Relaxed structures: NbN

In NbN, one Nb atom in 18 was replaced by Ge or As. All runs used one cell of 36 atoms, in which the atoms and the lattice relaxed.

NbN (P-6m2), relaxed in BEEF-vdW (VASP):
{"group": "P-6m2", "cell": {"a": 2.963, "c": 2.889}, "sites": [["N", "1c", "1/3", "2/3", 0], ["Nb", "1b", 0, 0, 0.5]]}

Ge substituting for Nb in NbN (P-6m2), 1 in 18, relaxed in r2SCAN (our DFT code):
{"group": "R3m", "cell": {"a": 8.849, "c": 17.329}, "sites": [["Ge", "3a", 0, 0, 0.0006], ["N", "9b", 0.1017, 0.5509, 0.5772], ["N", "9b", 0.102, 0.551, 0.7561], ["N", "9b", 0.1097, 0.5549, 0.9179], ["N", "9b", 0.1103, 0.5552, 0.4159], ["N", "9b", 0.1107, 0.5554, 0.082], ["N", "9b", 0.1111, 0.2222, 0.584], ["Nb", "3a", 0, 0, 0.1671], ["Nb", "3a", 0, 0, 0.3332], ["Nb", "3a", 0, 0, 0.4999], ["Nb", "3a", 0, 0, 0.6667], ["Nb", "3a", 0, 0, 0.8332], ["Nb", "18c", 0.0004, 0.3305, 0], ["Nb", "18c", 0.001, 0.3335, 0.1667]]}

Ge substituting for Nb in NbN (P-6m2), 1 in 18, relaxed in PBEsol (our DFT code):
{"group": "R3m", "cell": {"a": 8.797, "c": 17.208}, "sites": [["Ge", "3a", 0, 0, 0.0003], ["N", "9b", 0.1016, 0.5508, 0.5775], ["N", "9b", 0.1018, 0.5509, 0.7558], ["N", "9b", 0.1099, 0.555, 0.9177], ["N", "9b", 0.1105, 0.5552, 0.4161], ["N", "9b", 0.1109, 0.5554, 0.0822], ["N", "9b", 0.111, 0.222, 0.5839], ["Nb", "3a", 0, 0, 0.167], ["Nb", "3a", 0, 0, 0.3332], ["Nb", "3a", 0, 0, 0.4999], ["Nb", "3a", 0, 0, 0.6668], ["Nb", "3a", 0, 0, 0.8333], ["Nb", "18c", 0.0003, 0.3306, 0], ["Nb", "18c", 0.0011, 0.3336, 0.1667]]}

Ge substituting for Nb in NbN (P-6m2), 1 in 18, relaxed in BEEF-vdW (VASP):
{"group": "R3m", "cell": {"a": 8.885, "c": 17.41}, "sites": [["Ge", "3a", 0, 0, 0.0002], ["N", "9b", 0.1011, 0.5505, 0.5771], ["N", "9b", 0.1013, 0.5506, 0.7563], ["N", "9b", 0.1098, 0.5549, 0.9179], ["N", "9b", 0.1104, 0.5552, 0.416], ["N", "9b", 0.1108, 0.5554, 0.0821], ["N", "9b", 0.111, 0.222, 0.584], ["Nb", "3a", 0, 0, 0.1671], ["Nb", "3a", 0, 0, 0.3332], ["Nb", "3a", 0, 0, 0.4999], ["Nb", "3a", 0, 0, 0.6667], ["Nb", "3a", 0, 0, 0.8332], ["Nb", "18c", 0.0003, 0.3308, 0], ["Nb", "18c", 0.0011, 0.3335, 0.1667]]}

Ge substituting for Nb in NbN (P-6m2), 1 in 18, relaxed in r2SCAN+SOC (our DFT code):
{"group": "R3m", "cell": {"a": 8.849, "c": 17.329}, "sites": [["Ge", "3a", 0, 0, 0.0006], ["N", "9b", 0.1017, 0.5509, 0.5772], ["N", "9b", 0.102, 0.551, 0.7561], ["N", "9b", 0.1098, 0.5549, 0.9179], ["N", "9b", 0.1103, 0.5552, 0.4159], ["N", "9b", 0.1107, 0.5554, 0.082], ["N", "9b", 0.1111, 0.2222, 0.584], ["Nb", "3a", 0, 0, 0.1671], ["Nb", "3a", 0, 0, 0.3332], ["Nb", "3a", 0, 0, 0.4999], ["Nb", "3a", 0, 0, 0.6667], ["Nb", "3a", 0, 0, 0.8332], ["Nb", "18c", 0.0004, 0.3305, 0], ["Nb", "18c", 0.001, 0.3335, 0.1667]]}

Ge substituting for Nb in NbN (P-6m2), 1 in 18, relaxed in HSE06 (our DFT code):
{"group": "R3m", "cell": {"a": 8.793, "c": 17.217}, "sites": [["Ge", "3a", 0, 0, 0.0012], ["N", "9b", 0.1021, 0.5511, 0.5773], ["N", "9b", 0.1025, 0.5513, 0.7559], ["N", "9b", 0.1097, 0.5549, 0.9179], ["N", "9b", 0.1105, 0.5552, 0.4159], ["N", "9b", 0.1107, 0.5553, 0.082], ["N", "9b", 0.111, 0.2221, 0.584], ["Nb", "3a", 0, 0, 0.1672], ["Nb", "3a", 0, 0, 0.3332], ["Nb", "3a", 0, 0, 0.4998], ["Nb", "3a", 0, 0, 0.6667], ["Nb", "3a", 0, 0, 0.8332], ["Nb", "18c", 0.0003, 0.3304, 0.9999], ["Nb", "18c", 0.0009, 0.3334, 0.1666]]}

As substituting for Nb in NbN (P-6m2), 1 in 18, relaxed in r2SCAN (our DFT code):
{"group": "R3m", "cell": {"a": 8.856, "c": 17.335}, "sites": [["As", "3a", 0, 0, 0.0004], ["N", "9b", 0.0982, 0.5491, 0.5769], ["N", "9b", 0.0983, 0.5491, 0.7564], ["N", "9b", 0.1098, 0.5549, 0.918], ["N", "9b", 0.1104, 0.5552, 0.4159], ["N", "9b", 0.1108, 0.5554, 0.0818], ["N", "9b", 0.1111, 0.2221, 0.5843], ["Nb", "3a", 0, 0, 0.1663], ["Nb", "3a", 0, 0, 0.333], ["Nb", "3a", 0, 0, 0.4999], ["Nb", "3a", 0, 0, 0.6669], ["Nb", "3a", 0, 0, 0.8339], ["Nb", "18c", 0.0005, 0.3313, 0], ["Nb", "18c", 0.0013, 0.3339, 0.1667]]}

As substituting for Nb in NbN (P-6m2), 1 in 18, relaxed in PBEsol (our DFT code):
{"group": "R3m", "cell": {"a": 8.802, "c": 17.214}, "sites": [["As", "3a", 0, 0, 0.0004], ["N", "9b", 0.0989, 0.5495, 0.5773], ["N", "9b", 0.099, 0.5495, 0.756], ["N", "9b", 0.1099, 0.5549, 0.9178], ["N", "9b", 0.1107, 0.5554, 0.4161], ["N", "9b", 0.1109, 0.2217, 0.5841], ["N", "9b", 0.1109, 0.5554, 0.0819], ["Nb", "3a", 0, 0, 0.1663], ["Nb", "3a", 0, 0, 0.333], ["Nb", "3a", 0, 0, 0.4998], ["Nb", "3a", 0, 0, 0.6669], ["Nb", "3a", 0, 0, 0.8339], ["Nb", "18c", 0.0002, 0.3311, 0], ["Nb", "18c", 0.0013, 0.334, 0.1667]]}

As substituting for Nb in NbN (P-6m2), 1 in 18, relaxed in BEEF-vdW (VASP):
{"group": "R3m", "cell": {"a": 8.891, "c": 17.411}, "sites": [["As", "3a", 0, 0, 0.0003], ["N", "9b", 0.0984, 0.5492, 0.577], ["N", "9b", 0.0984, 0.5492, 0.7563], ["N", "9b", 0.1098, 0.5549, 0.9179], ["N", "9b", 0.1105, 0.5553, 0.4159], ["N", "9b", 0.1109, 0.5554, 0.0818], ["N", "9b", 0.111, 0.2219, 0.5842], ["Nb", "3a", 0, 0, 0.1663], ["Nb", "3a", 0, 0, 0.3331], ["Nb", "3a", 0, 0, 0.4998], ["Nb", "3a", 0, 0, 0.6669], ["Nb", "3a", 0, 0, 0.8339], ["Nb", "18c", 0.0003, 0.3315, 0], ["Nb", "18c", 0.0013, 0.3339, 0.1667]]}

As substituting for Nb in NbN (P-6m2), 1 in 18, relaxed in r2SCAN+SOC (our DFT code):
{"group": "R3m", "cell": {"a": 8.856, "c": 17.335}, "sites": [["As", "3a", 0, 0, 0.0005], ["N", "9b", 0.0982, 0.5491, 0.5769], ["N", "9b", 0.0983, 0.5491, 0.7564], ["N", "9b", 0.1098, 0.5549, 0.918], ["N", "9b", 0.1104, 0.5552, 0.4158], ["N", "9b", 0.1108, 0.5554, 0.0818], ["N", "9b", 0.1111, 0.2221, 0.5843], ["Nb", "3a", 0, 0, 0.1663], ["Nb", "3a", 0, 0, 0.333], ["Nb", "3a", 0, 0, 0.4999], ["Nb", "3a", 0, 0, 0.6669], ["Nb", "3a", 0, 0, 0.8339], ["Nb", "18c", 0.0005, 0.3313, 0], ["Nb", "18c", 0.0013, 0.3339, 0.1667]]}

As substituting for Nb in NbN (P-6m2), 1 in 18, relaxed in HSE06 (our DFT code):
{"group": "R3m", "cell": {"a": 8.797, "c": 17.225}, "sites": [["As", "3a", 0, 0, 0.0006], ["N", "9b", 0.099, 0.5495, 0.5771], ["N", "9b", 0.0991, 0.5495, 0.7561], ["N", "9b", 0.1098, 0.5549, 0.918], ["N", "9b", 0.1104, 0.5552, 0.4158], ["N", "9b", 0.1108, 0.5554, 0.0818], ["N", "9b", 0.1111, 0.2221, 0.5843], ["Nb", "3a", 0, 0, 0.1663], ["Nb", "3a", 0, 0, 0.3331], ["Nb", "3a", 0, 0, 0.4999], ["Nb", "3a", 0, 0, 0.6669], ["Nb", "3a", 0, 0, 0.8338], ["Nb", "18c", 0.0006, 0.3313, 0], ["Nb", "18c", 0.0012, 0.3338, 0.1667]]}
